Computed properties of Rb2AsSiH (P21/m)

Rb2AsSiH was built from Rb2SbSnH (P21/m) by replacing Sb by As, then replacing Sn by Si.

How was it computed?
Structure relaxed by r2SCAN in the program VASP. Also run on that structure: G0W0@r2SCAN (VASP). Relaxed separately: PBEsol (VASP).

Computing times, on virtual CPUs of a shared Intel Xeon server
Method | k-points | One run
r2SCAN (VASP) | 4×7×3 | 6.4 min on 1 CPU
PBEsol (VASP) | 4×7×3 | 4 min on 1 CPU
TPSS (VASP) | 4×7×3 | 4.4 min on 2 CPUs
HSE06 (VASP) | 2×4×2 | 97 s on 12 CPUs
HSE12 (VASP) | 2×4×2 | 1.9 min on 12 CPUs
G0W0@r2SCAN (VASP) | 2×4×2 | 40 min on 16 CPUs
One run is the wall time to compute the 10-atom cell from scratch, at fixed geometry with those k-points, plus any analysis of its bands, orbitals and charges, which differs between methods.

The G0W0@r2SCAN gap is rough, as its basis and k-mesh aren't fully converged.

Where are the atoms?
The crystal is monoclinic (P21/m). Its primitive cell in fractional coordinates:
a, b, c = 6.637, 3.891, 10.931 Å; α, β, γ = 90°, 100.98°, 90°
H 0.4618 0.75 0.2254
H 0.5382 0.25 0.7746
Rb 0.212 0.75 0.4166
Rb 0.788 0.25 0.5834
Rb 0.717 0.75 0.9328
Rb 0.283 0.25 0.0672
Si 0.688 0.75 0.2996
Si 0.312 0.25 0.7004
As 0.1748 0.75 0.7964
As 0.8252 0.25 0.2036

Si has 2 As at 2.47 and 1 H at 1.56 Å.

What is known of its stability?
At 0 K, PBEsol finds no imaginary vibration at the zone centre.

What does the calculation predict?
Property | r2SCAN | G0W0@r2SCAN | PBEsol
Band gap (eV) | 0.74 | 1.60 | 0.40
Formation energy (eV/atom) | −0.352 | n/a | −0.261
Volume per atom (Å³) | 27.71 | n/a | 26.93
Bulk modulus (GPa) | 23 | n/a | 23
Harmonic-mean electron mass (m_e) | 0.249 | n/a | 0.220
Harmonic-mean hole mass (m_e) | 0.56 | n/a | 0.43

In r2SCAN the gap is nearly direct; the valence edge is mainly As p and Si p.